Relaxed structures: Fe4CoIn2

A uniaxial stress strained Fe4CoIn2 along [0001]. Positive strain is tensile. Indices refer to the conventional cell of the ordered crystal (R-3m). The atoms and the rest of the lattice relaxed, so that the only stress is the imposed one.

Fe4CoIn2 (R-3m), -1.5% uniaxial strain along [0001], spin-polarized, relaxed in PBEsol (VASP):
{"group": "R-3m", "cell": {"a": 4.224, "c": 18.031}, "sites": [["Co", "3a", 0, 0, 0], ["Fe", "6c", 0, 0, 0.1359], ["Fe", "6c", 0, 0, 0.4384], ["In", "6c", 0, 0, 0.281]]}

Fe4CoIn2 (R-3m), -0.75% uniaxial strain along [0001], spin-polarized, relaxed in PBEsol (VASP):
{"group": "R-3m", "cell": {"a": 4.216, "c": 18.168}, "sites": [["Co", "3a", 0, 0, 0], ["Fe", "6c", 0, 0, 0.1361], ["Fe", "6c", 0, 0, 0.4388], ["In", "6c", 0, 0, 0.2809]]}

Fe4CoIn2 (R-3m), +0.75% uniaxial strain along [0001], spin-polarized, relaxed in PBEsol (VASP):
{"group": "R-3m", "cell": {"a": 4.199, "c": 18.442}, "sites": [["Co", "3a", 0, 0, 0], ["Fe", "6c", 0, 0, 0.1364], ["Fe", "6c", 0, 0, 0.4394], ["In", "6c", 0, 0, 0.2807]]}

Fe4CoIn2 (R-3m), +1.5% uniaxial strain along [0001], spin-polarized, relaxed in PBEsol (VASP):
{"group": "R-3m", "cell": {"a": 4.19, "c": 18.58}, "sites": [["Co", "3a", 0, 0, 0], ["Fe", "6c", 0, 0, 0.1366], ["Fe", "6c", 0, 0, 0.4398], ["In", "6c", 0, 0, 0.2806]]}

Fe4CoIn2 (R-3m), +1.5% uniaxial strain along [0001], other dimensions held, spin-polarized, relaxed in PBEsol (VASP):
{"group": "R-3m", "cell": {"a": 4.207, "c": 18.58}, "sites": [["Co", "3a", 0, 0, 0], ["Fe", "6c", 0, 0, 0.1364], ["Fe", "6c", 0, 0, 0.4397], ["In", "6c", 0, 0, 0.2805]]}
